Relaxed structures: Cu2HgSnTe4

In Cu2HgSnTe4, every Sn atom was replaced by Ti, Ge or Pb. Each began in the structure of Cu2HgSnTe4, and the atoms and the lattice relaxed within its symmetry.

Cu2HgSnTe4 (I-42m), relaxed in rev-vdW-DF2 (VASP):
{"group": "I-42m", "cell": {"a": 6.285, "c": 12.388}, "sites": [["Cu", "4d", 0, 0.5, 0.25], ["Hg", "2a", 0, 0, 0], ["Sn", "2b", 0, 0, 0.5], ["Te", "8i", 0.248, 0.248, 0.6435]]}

Cu2HgTiTe4 (I-42m), relaxed in PBEsol (our DFT code):
{"group": "I-42m", "cell": {"a": 6.07, "c": 12.174}, "sites": [["Cu", "4d", 0, 0.5, 0.25], ["Hg", "2a", 0, 0, 0], ["Te", "8i", 0.2349, 0.2349, 0.6376], ["Ti", "2b", 0, 0, 0.5]]}

Cu2HgTiTe4 (I-42m), relaxed in BEEF-vdW (VASP):
{"group": "I-42m", "cell": {"a": 6.278, "c": 12.417}, "sites": [["Cu", "4d", 0, 0.5, 0.25], ["Hg", "2a", 0, 0, 0], ["Te", "8i", 0.2312, 0.2312, 0.636], ["Ti", "2b", 0, 0, 0.5]]}

Cu2HgTiTe4 (I-42m), relaxed in LDA (CP2K):
{"group": "I-42m", "cell": {"a": 6.043, "c": 12.122}, "sites": [["Cu", "4d", 0, 0.5, 0.25], ["Hg", "2a", 0, 0, 0], ["Te", "8i", 0.2343, 0.2343, 0.6368], ["Ti", "2b", 0, 0, 0.5]]}

Cu2HgGeTe4 (I-42m), relaxed in BEEF-vdW (VASP):
{"group": "I-42m", "cell": {"a": 6.332, "c": 12.179}, "sites": [["Cu", "4d", 0, 0.5, 0.25], ["Ge", "2b", 0, 0, 0.5], ["Hg", "2a", 0, 0, 0], ["Te", "8i", 0.2343, 0.2343, 0.6385]]}

Cu2HgGeTe4 (I-42m), relaxed in PBE0 (VASP):
{"group": "I-42m", "cell": {"a": 6.178, "c": 12.018}, "sites": [["Cu", "4d", 0, 0.5, 0.25], ["Ge", "2b", 0, 0, 0.5], ["Hg", "2a", 0, 0, 0], ["Te", "8i", 0.2338, 0.2338, 0.6355]]}

Cu2HgPbTe4 (I-42m), relaxed in rev-vdW-DF2 (VASP):
{"group": "I-42m", "cell": {"a": 6.309, "c": 12.631}, "sites": [["Cu", "4d", 0, 0.5, 0.25], ["Hg", "2a", 0, 0, 0], ["Pb", "2b", 0, 0, 0.5], ["Te", "8i", 0.2432, 0.2432, 0.1469]]}

Cu2HgPbTe4 (I-42m), relaxed in BEEF-vdW (VASP):
{"group": "I-42m", "cell": {"a": 6.438, "c": 12.82}, "sites": [["Cu", "4d", 0, 0.5, 0.25], ["Hg", "2a", 0, 0, 0], ["Pb", "2b", 0, 0, 0.5], ["Te", "8i", 0.2445, 0.2445, 0.1465]]}

Cu2HgPbTe4 (I-42m), relaxed in LDA (CP2K):
{"group": "I-42m", "cell": {"a": 6.194, "c": 12.369}, "sites": [["Cu", "4d", 0, 0.5, 0.25], ["Hg", "2a", 0, 0, 0], ["Pb", "2b", 0, 0, 0.5], ["Te", "8i", 0.2455, 0.2455, 0.1455]]}

Cu2HgGeTe4 (I-42m), held on the lattice of Cu2HgSnTe4, relaxed in r2SCAN (our DFT code):
{"group": "I-42m", "cell": {"a": 6.259, "c": 12.364}, "sites": [["Cu", "4d", 0, 0.5, 0.25], ["Ge", "2b", 0, 0, 0.5], ["Hg", "2a", 0, 0, 0], ["Te", "8i", 0.2351, 0.2351, 0.6374]]}

Cu2HgGeTe4 (I-42m), held on the lattice of Cu2HgSnTe4, relaxed in PBEsol (our DFT code):
{"group": "I-42m", "cell": {"a": 6.202, "c": 12.259}, "sites": [["Cu", "4d", 0, 0.5, 0.25], ["Ge", "2b", 0, 0, 0.5], ["Hg", "2a", 0, 0, 0], ["Te", "8i", 0.2372, 0.2372, 0.6389]]}

Cu2HgGeTe4 (I-42m), held on the lattice of Cu2HgSnTe4, relaxed in BEEF-vdW (VASP):
{"group": "I-42m", "cell": {"a": 6.403, "c": 12.573}, "sites": [["Cu", "4d", 0, 0.5, 0.25], ["Ge", "2b", 0, 0, 0.5], ["Hg", "2a", 0, 0, 0], ["Te", "8i", 0.2339, 0.2339, 0.6377]]}

Cu2HgGeTe4 (I-42m), held on the lattice of Cu2HgSnTe4, relaxed in LDA (CP2K):
{"group": "I-42m", "cell": {"a": 6.17, "c": 12.213}, "sites": [["Cu", "4d", 0, 0.5, 0.25], ["Ge", "2b", 0, 0, 0.5], ["Hg", "2a", 0, 0, 0], ["Te", "8i", 0.2371, 0.2371, 0.6384]]}
